Relaxed structures: TaPt4Se10

In TaPt4Se10, every Ta atom was replaced by V, Nb or Mo. Each began in the structure of TaPt4Se10, and the atoms and the lattice relaxed within its symmetry.

TaPt4Se10 (C2/m), unstable to distortion according to a learned potential, relaxed in rev-vdW-DF2 (VASP):
{"group": "C2/m", "cell": {"a": 12.733, "b": 3.709, "c": 13.901, "beta": 97.13}, "sites": [["Pt", "4i", 0.0931, 0, 0.8038], ["Pt", "4i", 0.1983, 0.5, 0.6014], ["Se", "4i", 0.045, 0.5, 0.1872], ["Se", "4i", 0.0667, 0, 0.62], ["Se", "4i", 0.142, 0, 0.9909], ["Se", "4i", 0.1708, 0.5, 0.4184], ["Se", "4i", 0.2245, 0.5, 0.7853], ["Ta", "2b", 0, 0.5, 0]]}

VPt4Se10 (C2/m), spin-polarized, unstable to distortion according to a learned potential, relaxed in rev-vdW-DF2 (VASP):
{"group": "C2/m", "cell": {"a": 12.296, "b": 3.71, "c": 13.877, "beta": 100.66}, "sites": [["Pt", "4i", 0.0938, 0, 0.8019], ["Pt", "4i", 0.1974, 0.5, 0.6007], ["Se", "4i", 0.0433, 0.5, 0.1849], ["Se", "4i", 0.0615, 0, 0.6154], ["Se", "4i", 0.1374, 0, 0.9899], ["Se", "4i", 0.1672, 0.5, 0.4148], ["Se", "4i", 0.2294, 0.5, 0.7871], ["V", "2b", 0, 0.5, 0]]}

NbPt4Se10 (C2/m), unstable to distortion according to a learned potential, relaxed in rev-vdW-DF2 (VASP) (doubtful: two programs disagree under rev-vdW-DF2):
{"group": "C2/m", "cell": {"a": 12.655, "b": 3.711, "c": 13.888, "beta": 97.5}, "sites": [["Nb", "2b", 0, 0.5, 0], ["Pt", "4i", 0.0924, 0, 0.8038], ["Pt", "4i", 0.1984, 0.5, 0.6017], ["Se", "4i", 0.0461, 0.5, 0.1883], ["Se", "4i", 0.0661, 0, 0.6198], ["Se", "4i", 0.1432, 0, 0.9911], ["Se", "4i", 0.1701, 0.5, 0.4182], ["Se", "4i", 0.2249, 0.5, 0.7862]]}

MoPt4Se10 (C2/m), spin-polarized, unstable to distortion according to a learned potential, relaxed in rev-vdW-DF2 (VASP):
{"group": "C2/m", "cell": {"a": 12.427, "b": 3.692, "c": 13.984, "beta": 100.82}, "sites": [["Mo", "2b", 0, 0.5, 0], ["Pt", "4i", 0.0977, 0, 0.7998], ["Pt", "4i", 0.1987, 0.5, 0.6001], ["Se", "4i", 0.0401, 0.5, 0.1863], ["Se", "4i", 0.0638, 0, 0.6151], ["Se", "4i", 0.1413, 0, 0.9874], ["Se", "4i", 0.1668, 0.5, 0.4156], ["Se", "4i", 0.2323, 0.5, 0.7854]]}
